Crystal record: Bi2RuTiO6 (Pmm2)

This crystal was modelled from Bi2RuFeO6 (Pmm2; itself made from BiFeO3 by substitution) by replacing Fe by Ti.

PBE: plane-wave DFT (VASP), gave the structure
PET-OMat-S: machine-learned potential, relaxed for itself
r2SCAN: meta-GGA DFT (VASP), at the PBE geometry

Computing times, on virtual CPUs of a shared server
Method | k-points | One run
PBE (VASP) | 9×4×7 | 2.4 min on 4 CPUs
r2SCAN (VASP) | 9×4×7 | 4.7 min on 4 CPUs
HSE06 (VASP) | 5×3×4 | 13 min on 16 CPUs
PET-OMat-S | n/a | under 1 s on 1 CPU
One run is the wall time to compute the 10-atom cell from scratch, at fixed geometry with those k-points, plus any analysis of its bands, orbitals and charges, which differs between methods.

A machine-learned potential finds that this structure, once disturbed, distorts and gains at least 81 meV per atom. The density of states is a broadened average over interpolated bands, and can be 20% or more from the value at the Fermi level itself.

The crystal is orthorhombic (Pmm2). Its primitive cell in POSCAR format:
Bi2RuTiO6
1.0
0 3.9894 0
0 0 7.9133
4.1903 0 0
O Ti Ru Bi
6 1 1 2
Direct
0 0 0.1391
0 0.2428 0.6467
0.5 0 0.6705
0 0.5 0.065
0 0.7572 0.6467
0.5 0.5 0.653
0 0 0.5597
0 0.5 0.5743
0.5 0.2671 0.9805
0.5 0.7329 0.9805

Property | Method and value
Formation energy (eV/atom) | PBE gives −1.447
Volume per atom (Å³) | PBE gives 13.23, PET-OMat-S gives 13.18
Density of states at E_F (states/eV per atom) | PBE gives 0.35, r2SCAN gives 0.28

It has no band gap in PBE.

At 0 K, PET-OMat-S finds it unstable, with imaginary vibration at the zone centre (down to 175i cm⁻¹).